Relaxed structures: Mg3In

One point defect at a time was put into Mg3In: In vacancy; In interstitial; B interstitial. The perfect cell has 32 atoms. Its lattice was held, and the atoms relaxed.

A neutral In vacancy in Mg3In (Pm-3m), 32-atom cell, relaxed in PBEsol (VASP):
{"group": "Pm-3m", "cell": {"a": 8.902}, "sites": [["In", "1b", 0.5, 0.5, 0.5], ["In", "3c", 0, 0.5, 0.5], ["In", "3d", 0, 0, 0.5], ["Mg", "12i", 0, 0.2493, 0.2493], ["Mg", "12j", 0.2512, 0.2512, 0.5]]}

A neutral In interstitial in Mg3In (Pm-3m), 32-atom cell, relaxed in PBEsol (VASP):
{"group": "Pm-3m", "cell": {"a": 8.902}, "sites": [["In", "1a", 0, 0, 0], ["In", "8g", 0.251, 0.251, 0.251], ["Mg", "6e", 0, 0, 0.2988], ["Mg", "6f", 0.2553, 0.5, 0.5], ["Mg", "12h", 0, 0.2622, 0.5]]}

A neutral B interstitial in Mg3In (Pm-3m), 32-atom cell, relaxed in PBEsol (VASP):
{"group": "Pm-3m", "cell": {"a": 8.902}, "sites": [["B", "1a", 0, 0, 0], ["In", "8g", 0.2547, 0.2547, 0.2547], ["Mg", "6e", 0, 0, 0.2543], ["Mg", "6f", 0.2524, 0.5, 0.5], ["Mg", "12h", 0, 0.2514, 0.5]]}
